Relaxed structures: SiC

Hydrostatic pressure was applied to SiC. The atoms and the lattice relaxed at each pressure.

SiC (Pmma), unstable to distortion according to a learned potential, relaxed in r2SCAN (VASP):
{"group": "Pmma", "cell": {"a": 2.601, "b": 3.421, "c": 4.777}, "sites": [["C", "2f", 0.25, 0.5, 0.4081], ["Si", "2e", 0.25, 0, 0.2111]]}

SiC (Pmma), unstable to distortion according to a learned potential, relaxed in RPBE (GPAW):
{"group": "Pmma", "cell": {"a": 2.613, "b": 3.475, "c": 4.825}, "sites": [["C", "2f", 0.25, 0.5, 0.4095], ["Si", "2e", 0.25, 0, 0.2142]]}

SiC (Pmma), unstable to distortion according to a learned potential, relaxed in r2SCAN+D4 (VASP):
{"group": "Pmma", "cell": {"a": 2.596, "b": 3.417, "c": 4.754}, "sites": [["C", "2f", 0.25, 0.5, 0.4076], ["Si", "2e", 0.25, 0, 0.2112]]}

SiC (Pmma), at 2 GPa, relaxed in r2SCAN (VASP):
{"group": "Pmma", "cell": {"a": 2.594, "b": 3.413, "c": 4.752}, "sites": [["C", "2f", 0.25, 0.5, 0.4077], ["Si", "2e", 0.25, 0, 0.2111]]}

SiC (Pmma), at 2 GPa, relaxed in PBE (VASP):
{"group": "Pmma", "cell": {"a": 2.595, "b": 3.442, "c": 4.759}, "sites": [["C", "2f", 0.25, 0.5, 0.4086], ["Si", "2e", 0.25, 0, 0.2136]]}

SiC (Pmma), at 2 GPa, relaxed in RPBE (GPAW):
{"group": "Pmma", "cell": {"a": 2.606, "b": 3.467, "c": 4.795}, "sites": [["C", "2f", 0.25, 0.5, 0.4089], ["Si", "2e", 0.25, 0, 0.2141]]}

SiC (Pmma), at 2 GPa, relaxed in r2SCAN+D4 (VASP):
{"group": "Pmma", "cell": {"a": 2.589, "b": 3.411, "c": 4.728}, "sites": [["C", "2f", 0.25, 0.5, 0.4072], ["Si", "2e", 0.25, 0, 0.2113]]}

SiC (Pmma), at 4 GPa, relaxed in r2SCAN (VASP):
{"group": "Pmma", "cell": {"a": 2.587, "b": 3.407, "c": 4.728}, "sites": [["C", "2f", 0.25, 0.5, 0.4073], ["Si", "2e", 0.25, 0, 0.2112]]}

SiC (Pmma), at 4 GPa, relaxed in PBE (VASP):
{"group": "Pmma", "cell": {"a": 2.588, "b": 3.435, "c": 4.734}, "sites": [["C", "2f", 0.25, 0.5, 0.4081], ["Si", "2e", 0.25, 0, 0.2136]]}

SiC (Pmma), at 4 GPa, relaxed in RPBE (GPAW):
{"group": "Pmma", "cell": {"a": 2.598, "b": 3.459, "c": 4.769}, "sites": [["C", "2f", 0.25, 0.5, 0.4085], ["Si", "2e", 0.25, 0, 0.214]]}

SiC (Pmma), at 4 GPa, relaxed in r2SCAN+D4 (VASP):
{"group": "Pmma", "cell": {"a": 2.581, "b": 3.405, "c": 4.705}, "sites": [["C", "2f", 0.25, 0.5, 0.4068], ["Si", "2e", 0.25, 0, 0.2114]]}

SiC (Pmma), at 8 GPa, relaxed in r2SCAN (VASP):
{"group": "Pmma", "cell": {"a": 2.597, "b": 3.067, "c": 5.065}, "sites": [["C", "2f", 0.25, 0.5, 0.4155], ["Si", "2e", 0.25, 0, 0.1894]]}

SiC (Pmma), at 8 GPa, relaxed in PBE (VASP) (doubtful: the cell's symmetry or starting geometry may have kept it from a lower structure):
{"group": "Pmma", "cell": {"a": 2.593, "b": 3.086, "c": 5.098}, "sites": [["C", "2f", 0.25, 0.5, 0.417], ["Si", "2e", 0.25, 0, 0.191]]}

SiC (Pmma), at 8 GPa, relaxed in r2SCAN+D4 (VASP):
{"group": "Pmma", "cell": {"a": 2.592, "b": 3.056, "c": 5.055}, "sites": [["C", "2f", 0.25, 0.5, 0.4154], ["Si", "2e", 0.25, 0, 0.1891]]}
